Relaxed structures: La2Ni4GeP3

In La2Ni4GeP3, one Ge atom in 4 was replaced by Si or Sb. All runs used one cell of 40 atoms, in which the atoms and the lattice relaxed.

La2Ni4GeP3 (P-4m2), relaxed in r2SCAN (our DFT code):
{"group": "P-4m2", "cell": {"a": 4.083, "c": 9.431}, "sites": [["Ge", "1c", 0.5, 0.5, 0.5], ["La", "2g", 0, 0.5, 0.2453], ["Ni", "1a", 0, 0, 0], ["Ni", "1b", 0.5, 0.5, 0], ["Ni", "2g", 0, 0.5, 0.6234], ["P", "1d", 0, 0, 0.5], ["P", "2g", 0, 0.5, 0.8745]]}

La2Ni4GeP3 (P-4m2), relaxed in PBEsol (our DFT code):
{"group": "P-4m2", "cell": {"a": 4.04, "c": 9.361}, "sites": [["Ge", "1c", 0.5, 0.5, 0.5], ["La", "2g", 0, 0.5, 0.2456], ["Ni", "1a", 0, 0, 0], ["Ni", "1b", 0.5, 0.5, 0], ["Ni", "2g", 0, 0.5, 0.6256], ["P", "1d", 0, 0, 0.5], ["P", "2g", 0, 0.5, 0.8741]]}

La2Ni4GeP3 (P-4m2), relaxed in MS1 (VASP):
{"group": "P-4m2", "cell": {"a": 4.067, "c": 9.39}, "sites": [["Ge", "1c", 0.5, 0.5, 0.5], ["La", "2g", 0, 0.5, 0.2454], ["Ni", "1a", 0, 0, 0], ["Ni", "1b", 0.5, 0.5, 0], ["Ni", "2g", 0, 0.5, 0.6225], ["P", "1d", 0, 0, 0.5], ["P", "2g", 0, 0.5, 0.8743]]}

La2Ni4GeP3 (P-4m2), relaxed in HSE06 (our DFT code):
{"group": "P-4m2", "cell": {"a": 4.07, "c": 9.392}, "sites": [["Ge", "1c", 0.5, 0.5, 0.5], ["La", "2g", 0, 0.5, 0.2437], ["Ni", "1a", 0, 0, 0], ["Ni", "1b", 0.5, 0.5, 0], ["Ni", "2g", 0, 0.5, 0.6215], ["P", "1d", 0, 0, 0.5], ["P", "2g", 0, 0.5, 0.876]]}

Si substituting for Ge in La2Ni4GeP3 (P-4m2), 1 in 4, relaxed in r2SCAN (our DFT code):
{"group": "I-4m2", "cell": {"a": 8.146, "c": 18.866}, "sites": [["Ge", "2d", 0, 0.5, 0.75], ["Ge", "4e", 0, 0, 0.2494], ["La", "8i", 0, 0.2498, 0.8769], ["La", "8i", 0, 0.2501, 0.3772], ["Ni", "2a", 0, 0, 0], ["Ni", "2b", 0, 0, 0.5], ["Ni", "4f", 0, 0.5, 0.5003], ["Ni", "8g", 0.2497, 0.2497, 0], ["Ni", "8i", 0, 0.2493, 0.6886], ["Ni", "8i", 0, 0.2556, 0.1897], ["P", "8h", 0.2481, 0.2519, 0.25], ["P", "8i", 0, 0.2501, 0.5628], ["P", "8i", 0, 0.2503, 0.0627], ["Si", "2c", 0, 0.5, 0.25]]}

Si substituting for Ge in La2Ni4GeP3 (P-4m2), 1 in 4, relaxed in PBEsol (our DFT code):
{"group": "I-4m2", "cell": {"a": 8.065, "c": 18.717}, "sites": [["Ge", "2d", 0, 0.5, 0.75], ["Ge", "4e", 0, 0, 0.2493], ["La", "8i", 0, 0.2498, 0.8768], ["La", "8i", 0, 0.2501, 0.377], ["Ni", "2a", 0, 0, 0], ["Ni", "2b", 0, 0, 0.5], ["Ni", "4f", 0, 0.5, 0.5002], ["Ni", "8g", 0.2497, 0.2497, 0], ["Ni", "8i", 0, 0.2493, 0.6875], ["Ni", "8i", 0, 0.2553, 0.1885], ["P", "8h", 0.2483, 0.2517, 0.25], ["P", "8i", 0, 0.2501, 0.5631], ["P", "8i", 0, 0.2503, 0.0631], ["Si", "2c", 0, 0.5, 0.25]]}

Si substituting for Ge in La2Ni4GeP3 (P-4m2), 1 in 4, relaxed in MS1 (VASP):
{"group": "I-4m2", "cell": {"a": 8.116, "c": 18.783}, "sites": [["Ge", "2d", 0, 0.5, 0.75], ["Ge", "4e", 0, 0, 0.2497], ["La", "8i", 0, 0.2498, 0.877], ["La", "8i", 0, 0.2504, 0.3771], ["Ni", "2a", 0, 0, 0], ["Ni", "2b", 0, 0, 0.5], ["Ni", "4f", 0, 0.5, 0.5002], ["Ni", "8g", 0.2498, 0.2498, 0], ["Ni", "8i", 0, 0.2495, 0.6889], ["Ni", "8i", 0, 0.2542, 0.1897], ["P", "8h", 0.2484, 0.2516, 0.25], ["P", "8i", 0, 0.25, 0.5629], ["P", "8i", 0, 0.2501, 0.0629], ["Si", "2c", 0, 0.5, 0.25]]}

Si substituting for Ge in La2Ni4GeP3 (P-4m2), 1 in 4, relaxed in HSE06 (our DFT code):
{"group": "I-4m2", "cell": {"a": 8.125, "c": 18.781}, "sites": [["Ge", "2d", 0, 0.5, 0.75], ["Ge", "4e", 0, 0, 0.2492], ["La", "8i", 0, 0.2497, 0.8776], ["La", "8i", 0, 0.2502, 0.3779], ["Ni", "2a", 0, 0, 0], ["Ni", "2b", 0, 0, 0.5], ["Ni", "4f", 0, 0.5, 0.5003], ["Ni", "8g", 0.2498, 0.2498, 0], ["Ni", "8i", 0, 0.2491, 0.6897], ["Ni", "8i", 0, 0.2557, 0.1909], ["P", "8h", 0.2486, 0.2514, 0.25], ["P", "8i", 0, 0.2501, 0.5621], ["P", "8i", 0, 0.2504, 0.062], ["Si", "2c", 0, 0.5, 0.25]]}

Sb substituting for Ge in La2Ni4GeP3 (P-4m2), 1 in 4, relaxed in r2SCAN (our DFT code):
{"group": "I-4m2", "cell": {"a": 8.211, "c": 18.906}, "sites": [["Ge", "2d", 0, 0.5, 0.75], ["Ge", "4e", 0, 0, 0.2515], ["La", "8i", 0, 0.2468, 0.3798], ["La", "8i", 0, 0.2502, 0.878], ["Ni", "2a", 0, 0, 0], ["Ni", "2b", 0, 0, 0.5], ["Ni", "4f", 0, 0.5, 0.0005], ["Ni", "8g", 0.249, 0.249, 0], ["Ni", "8i", 0, 0.2412, 0.1864], ["Ni", "8i", 0, 0.2512, 0.6875], ["P", "8h", 0.245, 0.255, 0.75], ["P", "8i", 0, 0.2491, 0.0624], ["P", "8i", 0, 0.251, 0.5621], ["Sb", "2c", 0, 0.5, 0.25]]}

Sb substituting for Ge in La2Ni4GeP3 (P-4m2), 1 in 4, relaxed in PBEsol (our DFT code):
{"group": "I-4m2", "cell": {"a": 8.124, "c": 18.774}, "sites": [["Ge", "2d", 0, 0.5, 0.75], ["Ge", "4e", 0, 0, 0.2517], ["La", "8i", 0, 0.2471, 0.3795], ["La", "8i", 0, 0.2501, 0.8779], ["Ni", "2a", 0, 0, 0], ["Ni", "2b", 0, 0, 0.5], ["Ni", "4f", 0, 0.5, 0.0005], ["Ni", "8g", 0.2494, 0.2494, 0], ["Ni", "8i", 0, 0.2413, 0.1853], ["Ni", "8i", 0, 0.2513, 0.6863], ["P", "8h", 0.2452, 0.2548, 0.75], ["P", "8i", 0, 0.2491, 0.0625], ["P", "8i", 0, 0.2509, 0.5623], ["Sb", "2c", 0, 0.5, 0.25]]}

Sb substituting for Ge in La2Ni4GeP3 (P-4m2), 1 in 4, relaxed in MS1 (VASP):
{"group": "I-4m2", "cell": {"a": 8.174, "c": 18.838}, "sites": [["Ge", "2d", 0, 0.5, 0.75], ["Ge", "4e", 0, 0, 0.2515], ["La", "8i", 0, 0.2467, 0.3797], ["La", "8i", 0, 0.2502, 0.8779], ["Ni", "2a", 0, 0, 0], ["Ni", "2b", 0, 0, 0.5], ["Ni", "4f", 0, 0.5, 0.0007], ["Ni", "8g", 0.2493, 0.2493, 0], ["Ni", "8i", 0, 0.2411, 0.1867], ["Ni", "8i", 0, 0.2512, 0.6877], ["P", "8h", 0.2454, 0.2546, 0.75], ["P", "8i", 0, 0.249, 0.0624], ["P", "8i", 0, 0.251, 0.5622], ["Sb", "2c", 0, 0.5, 0.25]]}

Sb substituting for Ge in La2Ni4GeP3 (P-4m2), 1 in 4, relaxed in HSE06 (our DFT code):
{"group": "I-4m2", "cell": {"a": 8.182, "c": 18.847}, "sites": [["Ge", "2d", 0, 0.5, 0.75], ["Ge", "4e", 0, 0, 0.2516], ["La", "8i", 0, 0.2471, 0.3805], ["La", "8i", 0, 0.2503, 0.8787], ["Ni", "2a", 0, 0, 0], ["Ni", "2b", 0, 0, 0.5], ["Ni", "4f", 0, 0.5, 0.0005], ["Ni", "8g", 0.2491, 0.2491, 0], ["Ni", "8i", 0, 0.2414, 0.1869], ["Ni", "8i", 0, 0.2512, 0.6879], ["P", "8h", 0.2456, 0.2544, 0.75], ["P", "8i", 0, 0.2489, 0.0616], ["P", "8i", 0, 0.2509, 0.5615], ["Sb", "2c", 0, 0.5, 0.25]]}
